Orthorhombic YGaO3 from first principles

This crystal was modelled from ScGaO3 (C2/m; itself made from Ga2O3 by substitution) by relaxing it anew from a structure of space group Pnma, then replacing Sc by Y.

Method
VASP relaxed the cell in r2SCAN, with PBE PAW potentials (O, Ga_d, Y_sv), a 520 eV cutoff, Gaussian smearing of 0.02 eV. That geometry also served for the hybrid HSE03 (VASP). A copy was also relaxed with PBEsol (VASP) and the machine-learned potential MACE-MPA-0.

Computing times, on virtual CPUs of a shared Intel Xeon server
Method | k-points | One run
r2SCAN (VASP) | 4×3×4 | 5.9 min on 2 CPUs
PBEsol (VASP) | 4×3×4 | 5.4 min on 1 CPU
r2SCAN+rVV10 (VASP) | 4×3×4 | 4.3 min on 8 CPUs
HSE03 (VASP) | 2×2×2 | 8.1 min on 8 CPUs
MACE-MPA-0 | n/a | under 1 s on 1 CPU
One run is the wall time to compute the 20-atom cell from scratch, at fixed geometry with those k-points, plus any analysis of its bands, orbitals and charges, which differs between methods.

Structure
The crystal is orthorhombic, Pnma (No. 62), with a = 5.544 Å, b = 7.558 Å, c = 5.263 Å. Its sites are O 4c (0.464, 1/4, 0.107), 8d (0.197, 0.555, 0.195); Y 4c (0.067, 1/4, 0.982); Ga 4b (0, 0, 1/2). Y has 8 O at 2.24 to 2.66 Å; Ga has 6 O at 1.98 to 2.01 Å.

Stability
At 0 K, PBEsol finds no imaginary vibration at the zone centre.

Properties
Band gap (eV): r2SCAN gives 4.73, HSE03 gives 5.49, PBEsol gives 3.98
Formation energy (eV/atom): r2SCAN gives −3.047, PBEsol gives −2.852, MACE-MPA-0 gives −2.854
Volume per atom (Å³): r2SCAN gives 11.03, PBEsol gives 10.94, MACE-MPA-0 gives 11.38
Mean static permittivity: PBEsol gives 19.9
Bulk modulus (GPa): PBEsol gives 192, MACE-MPA-0 gives 178
Harmonic-mean electron mass (m_e): r2SCAN gives 0.467, PBEsol gives 0.460
Harmonic-mean hole mass (m_e): r2SCAN gives 1.21, PBEsol gives 1.13
Mean electronic permittivity: PBEsol gives 4.56

In r2SCAN the gap is direct; the valence edge is mainly O p; the conduction edge is mainly Ga s and O s.